Relaxed structures: MgNb2Ir3

In MgNb2Ir3, every Ir atom was replaced by Ni, Ru or Rh. Each began in the structure of MgNb2Ir3, and the atoms and the lattice relaxed within its symmetry.

MgNb2Ir3 (P4/mmm), relaxed in r2SCAN+rVV10 (our DFT code):
{"group": "P4/mmm", "cell": {"a": 2.942, "c": 10.741}, "sites": [["Ir", "1d", 0.5, 0.5, 0.5], ["Ir", "2h", 0.5, 0.5, 0.1636], ["Mg", "1a", 0, 0, 0], ["Nb", "2g", 0, 0, 0.3237]]}

MgNb2Ir3 (P4/mmm), relaxed in mBEEF (VASP):
{"group": "P4/mmm", "cell": {"a": 2.918, "c": 10.717}, "sites": [["Ir", "1d", 0.5, 0.5, 0.5], ["Ir", "2h", 0.5, 0.5, 0.1651], ["Mg", "1a", 0, 0, 0], ["Nb", "2g", 0, 0, 0.3243]]}

MgNb2Ir3 (P4/mmm), relaxed in HISS (our DFT code):
{"group": "P4/mmm", "cell": {"a": 2.941, "c": 10.652}, "sites": [["Ir", "1d", 0.5, 0.5, 0.5], ["Ir", "2h", 0.5, 0.5, 0.1647], ["Mg", "1a", 0, 0, 0], ["Nb", "2g", 0, 0, 0.323]]}

MgNb2Ni3 (P4/mmm), relaxed in PBEsol (our DFT code):
{"group": "P4/mmm", "cell": {"a": 2.751, "c": 10.868}, "sites": [["Mg", "1a", 0, 0, 0], ["Nb", "2g", 0, 0, 0.33], ["Ni", "1d", 0.5, 0.5, 0.5], ["Ni", "2h", 0.5, 0.5, 0.1644]]}

MgNb2Ni3 (P4/mmm), relaxed in r2SCAN+rVV10 (our DFT code):
{"group": "P4/mmm", "cell": {"a": 2.757, "c": 10.867}, "sites": [["Mg", "1a", 0, 0, 0], ["Nb", "2g", 0, 0, 0.3291], ["Ni", "1d", 0.5, 0.5, 0.5], ["Ni", "2h", 0.5, 0.5, 0.1621]]}

MgNb2Ni3 (P4/mmm), relaxed in mBEEF (VASP):
{"group": "P4/mmm", "cell": {"a": 2.755, "c": 10.814}, "sites": [["Mg", "1a", 0, 0, 0], ["Nb", "2g", 0, 0, 0.3292], ["Ni", "1d", 0.5, 0.5, 0.5], ["Ni", "2h", 0.5, 0.5, 0.1624]]}

MgNb2Ni3 (P4/mmm), relaxed in HSE06 (our DFT code):
{"group": "P4/mmm", "cell": {"a": 2.748, "c": 10.953}, "sites": [["Mg", "1a", 0, 0, 0], ["Nb", "2g", 0, 0, 0.329], ["Ni", "1d", 0.5, 0.5, 0.5], ["Ni", "2h", 0.5, 0.5, 0.1619]]}

MgNb2Ni3 (P4/mmm), relaxed in HISS (our DFT code):
{"group": "P4/mmm", "cell": {"a": 2.741, "c": 10.906}, "sites": [["Mg", "1a", 0, 0, 0], ["Nb", "2g", 0, 0, 0.3288], ["Ni", "1d", 0.5, 0.5, 0.5], ["Ni", "2h", 0.5, 0.5, 0.1604]]}

MgNb2Ru3 (P4/mmm), relaxed in PBEsol (our DFT code):
{"group": "P4/mmm", "cell": {"a": 3.134, "c": 9.382}, "sites": [["Mg", "1a", 0, 0, 0], ["Nb", "2g", 0, 0, 0.3267], ["Ru", "1d", 0.5, 0.5, 0.5], ["Ru", "2h", 0.5, 0.5, 0.1788]]}

MgNb2Ru3 (P4/mmm), relaxed in r2SCAN+rVV10 (our DFT code):
{"group": "P4/mmm", "cell": {"a": 3.146, "c": 9.404}, "sites": [["Mg", "1a", 0, 0, 0], ["Nb", "2g", 0, 0, 0.3258], ["Ru", "1d", 0.5, 0.5, 0.5], ["Ru", "2h", 0.5, 0.5, 0.1784]]}

MgNb2Ru3 (P4/mmm), relaxed in mBEEF (VASP):
{"group": "P4/mmm", "cell": {"a": 3.136, "c": 9.395}, "sites": [["Mg", "1a", 0, 0, 0], ["Nb", "2g", 0, 0, 0.3259], ["Ru", "1d", 0.5, 0.5, 0.5], ["Ru", "2h", 0.5, 0.5, 0.1804]]}

MgNb2Ru3 (P4/mmm), relaxed in HSE06 (our DFT code):
{"group": "P4/mmm", "cell": {"a": 3.142, "c": 9.417}, "sites": [["Mg", "1a", 0, 0, 0], ["Nb", "2g", 0, 0, 0.3252], ["Ru", "1d", 0.5, 0.5, 0.5], ["Ru", "2h", 0.5, 0.5, 0.1818]]}

MgNb2Ru3 (P4/mmm), relaxed in HISS (our DFT code):
{"group": "P4/mmm", "cell": {"a": 3.137, "c": 9.389}, "sites": [["Mg", "1a", 0, 0, 0], ["Nb", "2g", 0, 0, 0.3247], ["Ru", "1d", 0.5, 0.5, 0.5], ["Ru", "2h", 0.5, 0.5, 0.1819]]}

MgNb2Rh3 (P4/mmm), relaxed in mBEEF (VASP):
{"group": "P4/mmm", "cell": {"a": 2.914, "c": 10.709}, "sites": [["Mg", "1a", 0, 0, 0], ["Nb", "2g", 0, 0, 0.3242], ["Rh", "1d", 0.5, 0.5, 0.5], ["Rh", "2h", 0.5, 0.5, 0.163]]}

MgNb2Ni3 (P4/mmm), held on the lattice of MgNb2Ir3, relaxed in r2SCAN (our DFT code):
{"group": "P4/mmm", "cell": {"a": 2.952, "c": 10.773}, "sites": [["Mg", "1a", 0, 0, 0], ["Nb", "2g", 0, 0, 0.3329], ["Ni", "1d", 0.5, 0.5, 0.5], ["Ni", "2h", 0.5, 0.5, 0.1778]]}

MgNb2Ni3 (P4/mmm), held on the lattice of MgNb2Ir3, relaxed in PBEsol (our DFT code):
{"group": "P4/mmm", "cell": {"a": 2.919, "c": 10.846}, "sites": [["Mg", "1a", 0, 0, 0], ["Nb", "2g", 0, 0, 0.3334], ["Ni", "1d", 0.5, 0.5, 0.5], ["Ni", "2h", 0.5, 0.5, 0.1774]]}

MgNb2Ni3 (P4/mmm), held on the lattice of MgNb2Ir3, relaxed in r2SCAN+rVV10 (our DFT code):
{"group": "P4/mmm", "cell": {"a": 2.942, "c": 10.741}, "sites": [["Mg", "1a", 0, 0, 0], ["Nb", "2g", 0, 0, 0.3328], ["Ni", "1d", 0.5, 0.5, 0.5], ["Ni", "2h", 0.5, 0.5, 0.1766]]}

MgNb2Ni3 (P4/mmm), held on the lattice of MgNb2Ir3, relaxed in mBEEF (VASP):
{"group": "P4/mmm", "cell": {"a": 2.918, "c": 10.715}, "sites": [["Mg", "1a", 0, 0, 0], ["Nb", "2g", 0, 0, 0.3322], ["Ni", "1d", 0.5, 0.5, 0.5], ["Ni", "2h", 0.5, 0.5, 0.1746]]}

MgNb2Ni3 (P4/mmm), held on the lattice of MgNb2Ir3, relaxed in HSE06 (our DFT code):
{"group": "P4/mmm", "cell": {"a": 2.938, "c": 10.739}, "sites": [["Mg", "1a", 0, 0, 0], ["Nb", "2g", 0, 0, 0.3333], ["Ni", "1d", 0.5, 0.5, 0.5], ["Ni", "2h", 0.5, 0.5, 0.1754]]}

MgNb2Ni3 (P4/mmm), held on the lattice of MgNb2Ir3, relaxed in HISS (our DFT code):
{"group": "P4/mmm", "cell": {"a": 2.942, "c": 10.649}, "sites": [["Mg", "1a", 0, 0, 0], ["Nb", "2g", 0, 0, 0.3348], ["Ni", "1d", 0.5, 0.5, 0.5], ["Ni", "2h", 0.5, 0.5, 0.1768]]}
